Relaxed structures: TaSe2

In TaSe2, one Ta atom in 8 (site 2 of 2) was replaced by Ba or Ce. All runs used one cell of 24 atoms, in which the atoms and the lattice relaxed.

Ba substituting for Ta (site 2 of 2) in TaSe2 (R3m), 1 in 8, relaxed in r2SCAN+D3(BJ):
{"group": "R3m", "cell": {"a": 7.21, "c": 37.697}, "sites": [["Ba", "3a", 0, 0, 0.8305], ["Se", "3a", 0, 0, 0.2912], ["Se", "3a", 0, 0, 0.4604], ["Se", "3a", 0, 0, 0.5421], ["Se", "3a", 0, 0, 0.7086], ["Se", "9b", 0.0001, 0.5, 0.7083], ["Se", "9b", 0.0011, 0.5005, 0.291], ["Se", "9b", 0.1828, 0.3657, 0.8802], ["Se", "9b", 0.19, 0.3801, 0.787], ["Ta", "3a", 0, 0, 0.9995], ["Ta", "9b", 0.0003, 0.5002, 0.9997], ["Ta", "9b", 0.0309, 0.5154, 0.8347]]}

Ba substituting for Ta (site 2 of 2) in TaSe2 (R3m), 1 in 8, relaxed in rVV10:
{"group": "R3m", "cell": {"a": 7.32, "c": 37.817}, "sites": [["Ba", "3a", 0, 0, 0.83], ["Se", "3a", 0, 0, 0.2906], ["Se", "3a", 0, 0, 0.46], ["Se", "3a", 0, 0, 0.5426], ["Se", "3a", 0, 0, 0.7093], ["Se", "9b", 0.0001, 0.5, 0.7089], ["Se", "9b", 0.0014, 0.5007, 0.2903], ["Se", "9b", 0.182, 0.3641, 0.881], ["Se", "9b", 0.1903, 0.3807, 0.7863], ["Ta", "3a", 0, 0, 0.9994], ["Ta", "9b", 0.0004, 0.5002, 0.9997], ["Ta", "9b", 0.0312, 0.5156, 0.835]]}

Ba substituting for Ta (site 2 of 2) in TaSe2 (R3m), 1 in 8, relaxed in HSE06+D3(BJ):
{"group": "R3m", "cell": {"a": 7.074, "c": 36.092}, "sites": [["Ba", "3a", 0, 0, 0.1708], ["Se", "3a", 0, 0, 0.289], ["Se", "3a", 0, 0, 0.4558], ["Se", "3a", 0, 0, 0.5409], ["Se", "3a", 0, 0, 0.7114], ["Se", "9b", 0.0271, 0.5136, 0.451], ["Se", "9b", 0.0479, 0.5239, 0.5484], ["Se", "9b", 0.1668, 0.3337, 0.6228], ["Se", "9b", 0.1675, 0.335, 0.0448], ["Ta", "3a", 0, 0, 0.0006], ["Ta", "9b", 0.1671, 0.3342, 0.3337], ["Ta", "9b", 0.1815, 0.363, 0.4981]]}
